Relaxed structures: HfGe2SiO8

In HfGe2SiO8, one Si atom in 4 was replaced by Ag or Sb. All runs used one cell of 48 atoms, in which the atoms and the lattice relaxed.

HfGe2SiO8 (Pm), relaxed in HSE06:
{"group": "Pm", "cell": {"a": 4.449, "b": 2.91, "c": 8.969, "beta": 90.66}, "sites": [["Ge", "1a", 0.001, 0, 0.0148], ["Ge", "1b", 0.5016, 0.5, 0.257], ["Hf", "1b", 0.4981, 0.5, 0.743], ["O", "1a", 0.269, 0, 0.631], ["O", "1a", 0.315, 0, 0.1599], ["O", "1a", 0.7035, 0, 0.3519], ["O", "1a", 0.7131, 0, 0.8559], ["O", "1b", 0.1862, 0.5, 0.3975], ["O", "1b", 0.1875, 0.5, 0.9188], ["O", "1b", 0.8068, 0.5, 0.109], ["O", "1b", 0.8193, 0.5, 0.5748], ["Si", "1a", 0.999, 0, 0.4866]]}

Ag substituting for Si in HfGe2SiO8 (Pm), 1 in 4, spin-polarized, relaxed in r2SCAN:
48
Lattice="-4.4781 5.9137 0.0147 -4.4781 -5.9137 0.0147 4.4488 0 8.9897" pbc="T T T"
Ge -4.481 -2.962 0.14
Ge 0.008 0 0.095
Ge -4.481 2.962 0.14
Ge -4.487 0 0.163
O -5.348 -1.483 1.002
O -0.875 -1.459 0.965
O -5.348 1.483 1.002
O -0.875 1.459 0.965
O -3.068 -2.96 1.396
O -7.564 0 1.424
O -3.068 2.96 1.396
O -3.117 0 1.512
Ge -2.271 -4.406 2.271
Ge -2.218 -1.487 2.305
Ge -2.218 1.487 2.305
Ge -2.271 4.406 2.271
O -1.329 -2.933 3.124
O -5.951 0 3.11
O -1.329 2.933 3.124
O -1.367 0 3.184
O -3.664 -4.458 3.573
O -3.604 -1.722 3.568
O -3.604 1.722 3.568
O -3.664 4.458 3.573
Si -0.009 -2.871 4.384
Ag -4.523 0 4.405
Si -0.011 0 4.379
Si -0.009 2.871 4.384
O -0.886 -4.139 5.235
O -0.8 -1.426 5.182
O -0.8 1.426 5.182
O -0.886 4.139 5.235
O -3.281 -2.973 5.744
O 1.251 0 5.652
O -3.281 2.973 5.744
O -3.223 0 5.831
Hf -2.233 -1.501 6.724
Hf 2.194 -1.479 6.707
Hf -2.233 1.501 6.724
Hf 2.194 1.479 6.707
O -1.302 0 7.73
O 3.201 0 7.66
O -1.316 -2.966 7.757
O -1.316 2.966 7.757
O -3.661 -1.485 8.277
O 0.81 -1.466 8.284
O -3.661 1.485 8.277
O 0.81 1.466 8.284

Ag substituting for Si in HfGe2SiO8 (Pm), 1 in 4, spin-polarized, relaxed in PBEsol:
48
Lattice="-4.4885 5.9249 0.0136 -4.4885 -5.9249 0.0136 4.4615 0 9.0032" pbc="T T T"
Ge -4.491 -2.968 0.134
Ge 0.008 0 0.092
Ge -4.491 2.968 0.134
Ge -4.496 0 0.156
O -5.355 -1.486 1.002
O -0.871 -1.462 0.967
O -5.355 1.486 1.002
O -0.871 1.462 0.967
O -3.069 -2.965 1.395
O -7.572 0 1.423
O -3.069 2.965 1.395
O -3.12 0 1.511
Ge -2.274 -4.416 2.278
Ge -2.225 -1.488 2.311
Ge -2.225 1.488 2.311
Ge -2.274 4.416 2.278
O -1.333 -2.939 3.133
O -5.965 0 3.126
O -1.333 2.939 3.133
O -1.372 0 3.194
O -3.678 -4.468 3.58
O -3.618 -1.722 3.576
O -3.618 1.722 3.576
O -3.678 4.468 3.58
Si -0.008 -2.876 4.394
Ag -4.534 0 4.416
Si -0.01 0 4.389
Si -0.008 2.876 4.394
O -0.888 -4.148 5.246
O -0.803 -1.43 5.193
O -0.803 1.43 5.193
O -0.888 4.148 5.246
O 1.255 0 5.667
O -3.285 -2.978 5.755
O -3.23 0 5.836
O -3.285 2.978 5.755
Hf -2.238 -1.503 6.728
Hf 2.203 -1.481 6.713
Hf -2.238 1.503 6.728
Hf 2.203 1.481 6.713
O -1.31 0 7.73
O 3.205 0 7.665
O -1.324 -2.971 7.759
O -1.324 2.971 7.759
O -3.663 -1.487 8.281
O 0.817 -1.47 8.288
O -3.663 1.487 8.281
O 0.817 1.47 8.288

Ag substituting for Si in HfGe2SiO8 (Pm), 1 in 4, spin-polarized, relaxed in HSE06:
48
Lattice="-4.4726 5.903 0.0179 -4.4726 -5.903 0.0179 4.4369 0 8.9766" pbc="T T T"
Ge -4.476 -2.957 0.144
Ge 0.01 0 0.099
Ge -4.476 2.957 0.144
Ge -4.483 0 0.168
O -5.343 -1.48 1.003
O -0.873 -1.458 0.964
O -5.343 1.48 1.003
O -0.873 1.458 0.964
O -3.067 -2.954 1.403
O -7.554 0 1.436
O -3.067 2.954 1.403
O -3.109 0 1.511
Ge -2.268 -4.397 2.272
Ge -2.215 -1.484 2.304
Ge -2.215 1.484 2.304
Ge -2.268 4.397 2.272
O -1.33 -2.928 3.122
O -5.928 0 3.111
O -1.33 2.928 3.122
O -1.364 0 3.177
O -3.659 -4.45 3.575
O -3.606 -1.705 3.569
O -3.606 1.705 3.569
O -3.659 4.45 3.575
Si -4.484 -3.035 4.397
Ag -4.521 0 4.402
Si -0.013 0 4.373
Si -4.484 3.035 4.397
O -0.881 -4.148 5.225
O -0.801 -1.426 5.175
O -0.801 1.426 5.175
O -0.881 4.148 5.225
O 1.243 0 5.646
O -3.279 -2.968 5.737
O -3.279 2.968 5.737
O -3.227 0 5.809
Hf -2.237 -1.498 6.715
Hf 2.184 -1.477 6.701
Hf -2.237 1.498 6.715
Hf 2.184 1.477 6.701
O -1.322 -2.959 7.746
O -1.311 0 7.721
O 3.187 0 7.653
O -1.322 2.959 7.746
O -3.667 -1.481 8.272
O 0.797 -1.463 8.277
O -3.667 1.481 8.272
O 0.797 1.463 8.277

Sb substituting for Si in HfGe2SiO8 (Pm), 1 in 4, relaxed in r2SCAN:
48
Lattice="-4.5031 5.8785 0.009 -4.5031 -5.8785 0.009 4.4853 0 9.0451" pbc="T T T"
Ge -4.504 -2.945 0.134
Ge 0.013 0 0.071
Ge -4.504 2.945 0.134
Ge -4.512 0 0.169
O -5.377 -1.475 1.013
O -0.867 -1.453 0.967
O -5.377 1.475 1.013
O -0.867 1.453 0.967
O -3.085 -2.932 1.411
O -7.628 0 1.407
O -3.085 2.932 1.411
O -3.115 0 1.513
Ge -2.309 -4.385 2.261
Ge -2.199 -1.483 2.298
Ge -2.199 1.483 2.298
Ge -2.309 4.385 2.261
O -6 0 3.119
O -1.341 -2.925 3.161
O -1.367 0 3.203
O -1.341 2.925 3.161
O -3.694 -4.423 3.584
O -3.633 -1.625 3.575
O -3.633 1.625 3.575
O -3.694 4.423 3.584
Si -0.013 -2.847 4.422
Sb -4.522 0 4.409
Si -0.008 0 4.407
Si -0.013 2.847 4.422
O -0.871 -4.214 5.245
O -0.805 -1.427 5.213
O -0.805 1.427 5.213
O -0.871 4.214 5.245
O -3.3 -2.942 5.736
O 1.248 0 5.671
O -3.3 2.942 5.736
O -3.227 0 5.866
Hf -2.219 -1.493 6.787
Hf 2.178 -1.476 6.767
Hf -2.219 1.493 6.787
Hf 2.178 1.476 6.767
O 3.236 0 7.696
O -1.288 -2.962 7.797
O -1.27 0 7.795
O -1.288 2.962 7.797
O -3.658 -1.482 8.317
O 0.831 -1.46 8.344
O -3.658 1.482 8.317
O 0.831 1.46 8.344

Sb substituting for Si in HfGe2SiO8 (Pm), 1 in 4, relaxed in PBEsol:
48
Lattice="-4.5141 5.9026 0.0064 -4.5141 -5.9026 0.0064 4.5014 0 9.0623" pbc="T T T"
Ge -4.516 -2.957 0.126
Ge 0.012 0 0.064
Ge -4.516 2.957 0.126
Ge -4.521 0 0.162
O -5.387 -1.481 1.005
O -0.87 -1.457 0.962
O -5.387 1.481 1.005
O -0.87 1.457 0.962
O -3.089 -2.944 1.405
O -7.647 0 1.397
O -3.089 2.944 1.405
O -3.128 0 1.525
Ge -2.316 -4.403 2.262
Ge -2.204 -1.49 2.306
Ge -2.204 1.49 2.306
Ge -2.316 4.403 2.262
O -6.024 0 3.116
O -1.339 -2.938 3.163
O -1.373 0 3.216
O -1.339 2.938 3.163
O -3.705 -4.445 3.594
O -3.637 -1.652 3.588
O -3.637 1.652 3.588
O -3.705 4.445 3.594
Si -0.01 -2.857 4.433
Sb -4.531 0 4.419
Si -0.005 0 4.417
Si -0.01 2.857 4.433
O -0.802 -1.429 5.228
O -0.802 1.429 5.228
O -0.875 -4.204 5.263
O -0.875 4.204 5.263
O 1.267 0 5.688
O -3.297 -2.953 5.76
O -3.297 2.953 5.76
O -3.221 0 5.898
Hf -2.217 -1.5 6.795
Hf 2.191 -1.483 6.772
Hf -2.217 1.5 6.795
Hf 2.191 1.483 6.772
O 3.241 0 7.693
O -1.297 -2.976 7.8
O -1.273 0 7.796
O -1.297 2.976 7.8
O -3.662 -1.489 8.319
O 0.841 -1.466 8.349
O -3.662 1.489 8.319
O 0.841 1.466 8.349

Sb substituting for Si in HfGe2SiO8 (Pm), 1 in 4, relaxed in HSE06:
48
Lattice="-4.497 5.8765 0.0092 -4.497 -5.8765 0.0092 4.4789 0 9.0384" pbc="T T T"
Ge -4.5 -2.944 0.134
Ge 0.012 0 0.071
Ge -4.5 2.944 0.134
Ge -4.505 0 0.17
O -5.37 -1.474 1.009
O -0.868 -1.453 0.964
O -5.37 1.474 1.009
O -0.868 1.453 0.964
O -3.083 -2.932 1.414
O -7.62 0 1.407
O -3.083 2.932 1.414
O -3.11 0 1.514
Ge -2.306 -4.383 2.257
Ge -2.196 -1.482 2.298
Ge -2.196 1.482 2.298
Ge -2.306 4.383 2.257
O -5.992 0 3.11
O -1.337 -2.923 3.154
O -1.362 0 3.196
O -1.337 2.923 3.154
O -3.686 -4.423 3.583
O -3.626 -1.623 3.578
O -3.626 1.623 3.578
O -3.686 4.423 3.583
Si -0.012 -2.845 4.418
Sb -4.521 0 4.407
Si -0.005 0 4.401
Si -0.012 2.845 4.418
O -0.868 -4.201 5.243
O -0.799 -1.422 5.207
O -0.799 1.422 5.207
O -0.868 4.201 5.243
O -3.294 -2.942 5.736
O 1.255 0 5.667
O -3.294 2.942 5.736
O -3.224 0 5.867
Hf -2.214 -1.49 6.779
Hf 2.177 -1.478 6.761
Hf -2.214 1.49 6.779
Hf 2.177 1.478 6.761
O 3.227 0 7.688
O -1.292 -2.96 7.794
O -1.268 0 7.79
O -1.292 2.96 7.794
O -3.66 -1.482 8.312
O 0.825 -1.46 8.339
O -3.66 1.482 8.312
O 0.825 1.46 8.339
